Relaxed structures: Ca3ZnAl3Sn2

Films of Ca3ZnAl3Sn2 with (10-10) faces were cut to different thicknesses. Each has the bulk's composition, and bare surfaces. Indices refer to the conventional cell of the ordered crystal (P-62m). The in-plane lattice was held at the bulk's, and all atoms relaxed.

Ca3ZnAl3Sn2 (P-62m), relaxed in PBEsol:
{"group": "P-62m", "cell": {"a": 7.257, "c": 4.469}, "sites": [["Al", "3g", 0, 0.7714, 0.5], ["Ca", "3f", 0, 0.4083, 0], ["Sn", "2d", "1/3", "2/3", 0.5], ["Zn", "1a", 0, 0, 0]]}

The (10-10) surface of Ca3ZnAl3Sn2 (P-62m), 6.3 Å film, relaxed in r2SCAN:
9
Lattice="7.3194 0 0 0 4.5047 0 0 0 18.1289" pbc="T T F"
Ca 5.099 0 6.438
Sn 0.052 2.252 6.709
Al 2.768 2.252 7.702
Ca 0.635 0 9.064
Zn 3.681 0 9.064
Al 5.463 2.252 9.064
Al 2.768 2.252 10.427
Sn 0.052 2.252 11.42
Ca 5.099 0 11.691

The (10-10) surface of Ca3ZnAl3Sn2 (P-62m), 6.3 Å film, relaxed in PBEsol:
9
Lattice="7.257 0 0 0 4.4686 0 0 0 18.1289" pbc="T T F"
Ca 5.046 0 6.464
Sn 0.05 2.234 6.721
Al 2.747 2.234 7.699
Ca 0.631 0 9.064
Zn 3.653 0 9.064
Al 5.429 2.234 9.064
Al 2.747 2.234 10.43
Sn 0.05 2.234 11.408
Ca 5.046 0 11.665

The (10-10) surface of Ca3ZnAl3Sn2 (P-62m), 12.6 Å film, relaxed in r2SCAN:
18
Lattice="7.3194 0 0 0 4.5047 0 0 0 24.4083" pbc="T T F"
Ca 5.117 0 6.502
Sn 0.013 2.252 6.812
Al 2.786 2.252 7.756
Ca 0.641 0 8.998
Al 5.418 2.252 8.968
Zn 3.66 0 9.097
Al 2.805 2.252 10.525
Sn 7.313 2.252 11.174
Ca 5.184 0 11.657
Ca 1.524 0 12.751
Sn 3.653 2.252 13.235
Al 6.465 2.252 13.884
Zn 0 0 15.311
Ca 4.3 0 15.411
Al 1.758 2.252 15.441
Al 6.446 2.252 16.652
Sn 3.673 2.252 17.596
Ca 1.458 0 17.906

The (10-10) surface of Ca3ZnAl3Sn2 (P-62m), 12.6 Å film, relaxed in PBEsol:
18
Lattice="7.257 0 0 0 4.4686 0 0 0 24.4083" pbc="T T F"
Ca 5.054 0 6.55
Sn 0.013 2.234 6.838
Al 2.761 2.234 7.765
Ca 0.635 0 9.022
Al 5.374 2.234 8.999
Zn 3.627 0 9.129
Al 2.789 2.234 10.537
Sn 0.001 2.234 11.176
Ca 5.146 0 11.665
Ca 1.517 0 12.744
Sn 3.63 2.234 13.232
Al 6.417 2.234 13.871
Zn 7.256 0 15.279
Ca 4.263 0 15.387
Al 1.745 2.234 15.409
Al 6.39 2.234 16.643
Sn 3.642 2.234 17.571
Ca 1.425 0 17.858

The (10-10) surface of Ca3ZnAl3Sn2 (P-62m), 18.8 Å film, relaxed in r2SCAN:
27
Lattice="7.3194 0 0 0 4.5047 0 0 0 30.6877" pbc="T T F"
Ca 5.095 0 6.46
Sn 0.016 2.252 6.774
Al 2.781 2.252 7.696
Al 5.409 2.252 8.938
Ca 0.637 0 8.971
Zn 3.651 0 9.075
Al 2.785 2.252 10.479
Sn 7.302 2.252 11.149
Ca 5.178 0 11.625
Ca 1.515 0 12.732
Sn 3.673 2.252 13.242
Al 6.513 2.252 13.899
Zn 0.018 0 15.344
Ca 4.344 0 15.344
Al 1.681 2.252 15.344
Al 6.513 2.252 16.788
Sn 3.673 2.252 17.445
Ca 1.515 0 17.955
Ca 5.178 0 19.063
Sn 7.302 2.252 19.538
Al 2.785 2.252 20.209
Zn 3.651 0 21.613
Ca 0.637 0 21.717
Al 5.409 2.252 21.75
Al 2.781 2.252 22.992
Sn 0.016 2.252 23.914
Ca 5.095 0 24.228

The (10-10) surface of Ca3ZnAl3Sn2 (P-62m), 18.8 Å film, relaxed in PBEsol:
27
Lattice="7.257 0 0 0 4.4686 0 0 0 30.6877" pbc="T T F"
Ca 5.035 0 6.533
Sn 0.015 2.234 6.828
Al 2.755 2.234 7.732
Ca 0.631 0 9.02
Al 5.367 2.234 8.992
Zn 3.621 0 9.126
Al 2.767 2.234 10.518
Sn 7.245 2.234 11.177
Ca 5.136 0 11.654
Ca 1.503 0 12.753
Sn 3.643 2.234 13.257
Al 6.453 2.234 13.903
Zn 0.018 0 15.344
Ca 4.305 0 15.344
Al 1.676 2.234 15.344
Al 6.453 2.234 16.785
Sn 3.643 2.234 17.43
Ca 1.503 0 17.935
Ca 5.136 0 19.034
Sn 7.245 2.234 19.511
Al 2.767 2.234 20.169
Zn 3.621 0 21.562
Ca 0.631 0 21.667
Al 5.367 2.234 21.696
Al 2.755 2.234 22.956
Sn 0.015 2.234 23.86
Ca 5.035 0 24.155
